Relaxed structures: PbTiS3

A uniaxial stress strained PbTiS3 along [11-20]. Positive strain is tensile. Indices refer to the conventional cell of the ordered crystal (R3m). The atoms and the rest of the lattice relaxed, so that the only stress is the imposed one.

PbTiS3 (R3m), relaxed in rev-vdW-DF2 (VASP):
{"group": "R3m", "cell": {"a": 3.59, "c": 29.667}, "sites": [["Pb", "3a", 0, 0, 0.4072], ["S", "3a", 0, 0, 0.2207], ["S", "3a", 0, 0, 0.7954], ["S", "3a", 0, 0, 0.9784], ["Ti", "3a", 0, 0, 0.5983]]}

PbTiS3 (R3m), +1% uniaxial strain along [11-20], relaxed in rev-vdW-DF2 (VASP):
{"group": "Cm", "cell": {"a": 6.203, "b": 3.625, "c": 10.064, "beta": 101.57}, "sites": [["Pb", "2a", 0.407, 0, 0.2213], ["S", "2a", 0.2209, 0, 0.6627], ["S", "2a", 0.2955, 0.5, 0.3857], ["S", "2a", 0.4775, 0.5, 0.9352], ["Ti", "2a", 0.0991, 0.5, 0.795]]}

PbTiS3 (R3m), +2% uniaxial strain along [11-20], relaxed in rev-vdW-DF2 (VASP):
{"group": "Cm", "cell": {"a": 6.191, "b": 3.661, "c": 10.015, "beta": 101.34}, "sites": [["Pb", "2a", 0.4069, 0, 0.221], ["S", "2a", 0.221, 0, 0.6633], ["S", "2a", 0.2957, 0.5, 0.3854], ["S", "2a", 0.4767, 0.5, 0.9354], ["Ti", "2a", 0.0997, 0.5, 0.795]]}

PbTiS3 (R3m), +3% uniaxial strain along [11-20], relaxed in rev-vdW-DF2 (VASP):
{"group": "Cm", "cell": {"a": 6.177, "b": 3.697, "c": 9.969, "beta": 101.08}, "sites": [["Pb", "2a", 0.4068, 0, 0.2206], ["S", "2a", 0.2212, 0, 0.6638], ["S", "2a", 0.2959, 0.5, 0.385], ["S", "2a", 0.4759, 0.5, 0.9356], ["Ti", "2a", 0.1002, 0.5, 0.795]]}

PbTiS3 (R3m), +3% uniaxial strain along [11-20], other dimensions held, relaxed in rev-vdW-DF2 (VASP):
{"group": "Cm", "cell": {"a": 6.217, "b": 3.697, "c": 10.105, "beta": 101.83}, "sites": [["Pb", "2a", 0.4081, 0, 0.2213], ["S", "2a", 0.2175, 0, 0.6659], ["S", "2a", 0.2994, 0.5, 0.3835], ["S", "2a", 0.4761, 0.5, 0.9339], ["Ti", "2a", 0.0989, 0.5, 0.7953]]}
